Crystal record: Gd2NiP2 (P63/mmc)

The starting structure is that of Tb2NiAs2 (P63/mmc), with Tb replaced by Gd, and As replaced by P.

VASP relaxed the atoms and the lattice in PBE+U, with PBE PAW potentials (P, Ni_pv, Gd), a 520 eV cutoff, Gaussian smearing of 0.1 eV, U = 6 eV on Gd f and 8×8×2 k-points along the computed cell's own vectors. The spins are collinear and spin–orbit coupling is left out, so no moment has an orbital part. An atom's moment is the part within a sphere round it, so the atoms' moments needn't add up to the cell's. In a test, a search of spin orders like the one below ended with antiparallel spins for three in four known antiferromagnets, and with parallel ones for seven in eight ferromagnets.

Computing times, on virtual CPUs of a shared Intel Xeon server
Method | k-points | Work | Runs | Total CPU time
PBE+U (VASP) | 8×8×2 | 1 cell of 10 atoms, relaxed | 7 | 24 h
A total includes any relaxation, mostly from another method's geometry, and further runs for band edges, spin states, other properties or references, whose cells and meshes can differ.

The PBE+U formation energy is against the pure elements, each relaxed by the same method, and has no fitted corrections. In a test on known compounds, such values lay typically 0.05 eV per atom from measured enthalpies, and over 0.18 in one case of ten. It doesn't show whether the crystal is stable against other compounds.

Net spin moment of the 10-atom cell: PBE+U gives 28.43 μB
Formation energy: PBE+U gives −1.331 eV/atom
Volume: PBE+U gives 19.83 Å³ per atom

In PBE+U the state given has parallel spins, and no gap or one of under 0.1 eV. Its spins started with sizes of 1.5 μB on Ni and 7 μB on Gd. The crystal was first relaxed from a start with the spin of Gd opposed to those of the 3d metals, and two other patterns of signs were then tried at that geometry. The first state is the one given. The nearest other had antiparallel spins that cancel, and lay 3 meV per atom of Gd above it. So small a difference leaves the true order open. The relaxation kept the symmetry of the atoms and their starting spins. Any distortions of under 0.02 Å were then averaged out.

The crystal is hexagonal, P63/mmc (No. 194), with a = 3.982 Å, c = 14.442 Å. These and the sites are of the conventional cell, and the computed one has 10 atoms.

Element | Site | Position | Spin moment in PBE+U (μB)
P | 2a | 0, 0, 0 | −0.07
P | 2d | 2/3, 1/3, 1/4 | −0.04
Ni | 2b | 0, 0, 1/4 | −0.05
Gd | 4f | 1/3, 2/3, 0.1152 | 6.90